Relaxed structures: TaRu

Hydrostatic pressure was applied to TaRu. The atoms and the lattice relaxed at each pressure.

TaRu (P4/mmm), unstable to distortion according to a learned potential, relaxed in WC (GPAW):
{"group": "P4/mmm", "cell": {"a": 3.029, "c": 3.397}, "sites": [["Ru", "1d", 0.5, 0.5, 0.5], ["Ta", "1a", 0, 0, 0]]}

TaRu (P4/mmm), unstable to distortion according to a learned potential, relaxed in MS-B86bl (VASP):
{"group": "P4/mmm", "cell": {"a": 3.033, "c": 3.401}, "sites": [["Ru", "1d", 0.5, 0.5, 0.5], ["Ta", "1a", 0, 0, 0]]}

TaRu (P4/mmm), unstable to distortion according to a learned potential, relaxed in LAK (VASP):
{"group": "P4/mmm", "cell": {"a": 3.095, "c": 3.419}, "sites": [["Ru", "1d", 0.5, 0.5, 0.5], ["Ta", "1a", 0, 0, 0]]}

TaRu (P4/mmm), unstable to distortion according to a learned potential, relaxed in BLYP (SIESTA):
{"group": "P4/mmm", "cell": {"a": 3.091, "c": 3.48}, "sites": [["Ru", "1d", 0.5, 0.5, 0.5], ["Ta", "1a", 0, 0, 0]]}

TaRu (P4/mmm), at 4 GPa, relaxed in r2SCAN (VASP):
{"group": "P4/mmm", "cell": {"a": 3.035, "c": 3.379}, "sites": [["Ru", "1d", 0.5, 0.5, 0.5], ["Ta", "1a", 0, 0, 0]]}

TaRu (P4/mmm), at 4 GPa, relaxed in PBEsol (VASP):
{"group": "P4/mmm", "cell": {"a": 3.008, "c": 3.377}, "sites": [["Ru", "1d", 0.5, 0.5, 0.5], ["Ta", "1a", 0, 0, 0]]}

TaRu (P4/mmm), at 4 GPa, relaxed in WC (GPAW):
{"group": "P4/mmm", "cell": {"a": 3.015, "c": 3.38}, "sites": [["Ru", "1d", 0.5, 0.5, 0.5], ["Ta", "1a", 0, 0, 0]]}

TaRu (P4/mmm), at 4 GPa, relaxed in MS-B86bl (VASP):
{"group": "P4/mmm", "cell": {"a": 3.017, "c": 3.387}, "sites": [["Ru", "1d", 0.5, 0.5, 0.5], ["Ta", "1a", 0, 0, 0]]}

TaRu (P4/mmm), at 4 GPa, relaxed in LAK (VASP):
{"group": "P4/mmm", "cell": {"a": 3.08, "c": 3.401}, "sites": [["Ru", "1d", 0.5, 0.5, 0.5], ["Ta", "1a", 0, 0, 0]]}

TaRu (P4/mmm), at 4 GPa, relaxed in BLYP (SIESTA):
{"group": "P4/mmm", "cell": {"a": 3.075, "c": 3.459}, "sites": [["Ru", "1d", 0.5, 0.5, 0.5], ["Ta", "1a", 0, 0, 0]]}

TaRu (P4/mmm), at 8 GPa, relaxed in r2SCAN (VASP):
{"group": "P4/mmm", "cell": {"a": 3.021, "c": 3.364}, "sites": [["Ru", "1d", 0.5, 0.5, 0.5], ["Ta", "1a", 0, 0, 0]]}

TaRu (P4/mmm), at 8 GPa, relaxed in PBEsol (VASP):
{"group": "P4/mmm", "cell": {"a": 2.994, "c": 3.362}, "sites": [["Ru", "1d", 0.5, 0.5, 0.5], ["Ta", "1a", 0, 0, 0]]}

TaRu (P4/mmm), at 8 GPa, relaxed in WC (GPAW):
{"group": "P4/mmm", "cell": {"a": 3.002, "c": 3.365}, "sites": [["Ru", "1d", 0.5, 0.5, 0.5], ["Ta", "1a", 0, 0, 0]]}

TaRu (P4/mmm), at 8 GPa, relaxed in MS-B86bl (VASP):
{"group": "P4/mmm", "cell": {"a": 3.002, "c": 3.374}, "sites": [["Ru", "1d", 0.5, 0.5, 0.5], ["Ta", "1a", 0, 0, 0]]}

TaRu (P4/mmm), at 8 GPa, relaxed in LAK (VASP):
{"group": "P4/mmm", "cell": {"a": 3.065, "c": 3.384}, "sites": [["Ru", "1d", 0.5, 0.5, 0.5], ["Ta", "1a", 0, 0, 0]]}

TaRu (P4/mmm), at 8 GPa, relaxed in BLYP (SIESTA):
{"group": "P4/mmm", "cell": {"a": 3.059, "c": 3.442}, "sites": [["Ru", "1d", 0.5, 0.5, 0.5], ["Ta", "1a", 0, 0, 0]]}

TaRu (P4/mmm), at 12 GPa, relaxed in r2SCAN (VASP):
{"group": "P4/mmm", "cell": {"a": 3.008, "c": 3.349}, "sites": [["Ru", "1d", 0.5, 0.5, 0.5], ["Ta", "1a", 0, 0, 0]]}

TaRu (P4/mmm), at 12 GPa, relaxed in PBEsol (VASP):
{"group": "P4/mmm", "cell": {"a": 2.982, "c": 3.347}, "sites": [["Ru", "1d", 0.5, 0.5, 0.5], ["Ta", "1a", 0, 0, 0]]}

TaRu (P4/mmm), at 12 GPa, relaxed in WC (GPAW):
{"group": "P4/mmm", "cell": {"a": 2.989, "c": 3.35}, "sites": [["Ru", "1d", 0.5, 0.5, 0.5], ["Ta", "1a", 0, 0, 0]]}

TaRu (P4/mmm), at 12 GPa, relaxed in MS-B86bl (VASP):
{"group": "P4/mmm", "cell": {"a": 2.988, "c": 3.362}, "sites": [["Ru", "1d", 0.5, 0.5, 0.5], ["Ta", "1a", 0, 0, 0]]}

TaRu (P4/mmm), at 12 GPa, relaxed in LAK (VASP):
{"group": "P4/mmm", "cell": {"a": 3.05, "c": 3.368}, "sites": [["Ru", "1d", 0.5, 0.5, 0.5], ["Ta", "1a", 0, 0, 0]]}

TaRu (P4/mmm), at 12 GPa, relaxed in BLYP (SIESTA):
{"group": "P4/mmm", "cell": {"a": 3.044, "c": 3.426}, "sites": [["Ru", "1d", 0.5, 0.5, 0.5], ["Ta", "1a", 0, 0, 0]]}
